Relaxed structures: PdTe2

The outermost plane of Te on both faces of a (10-10) film of PdTe2 was replaced by S or Se. The film has 9 atoms in its cell. They relaxed, at the in-plane lattice that an earlier step gave it.

A (10-10) film of PdTe2, about 11 Å thick, relaxed in PBE:
9
Lattice="4.0982 0 0 0 5.2282 0 0 0 22.4585" pbc="T T F"
Te 0 1.53 6.591
Pd 2.049 0.134 7.627
Te 0 3.834 8.409
Te 2.049 1.418 10.263
Pd 0 0 11.229
Te 2.049 3.81 12.196
Te 0 1.394 14.049
Pd 2.049 5.094 14.831
Te 0 3.699 15.868

A (10-10) film of PdTe2, about 11 Å thick, with S for the outermost Te, relaxed in PBE:
9
Lattice="4.0982 0 0 0 5.2282 0 0 0 22.2756" pbc="T T F"
S 0 2.212 6.922
Pd 2.049 0.921 7.477
Te 0 4.49 8.049
Te 2.049 1.468 10.238
Pd 0 0 11.138
Te 2.049 3.76 12.037
Te 0 0.738 14.226
Pd 2.049 4.307 14.798
S 0 3.016 15.354

A (10-10) film of PdTe2, about 11 Å thick, with Se for the outermost Te, relaxed in PBE:
9
Lattice="4.0982 0 0 0 5.2282 0 0 0 22.2756" pbc="T T F"
Se 0 1.724 6.724
Pd 2.049 0.381 7.527
Te 0 4.029 8.201
Te 2.049 1.425 10.191
Pd 0 0 11.138
Te 2.049 3.803 12.085
Te 0 1.199 14.075
Pd 2.049 4.847 14.749
Se 0 3.504 15.552
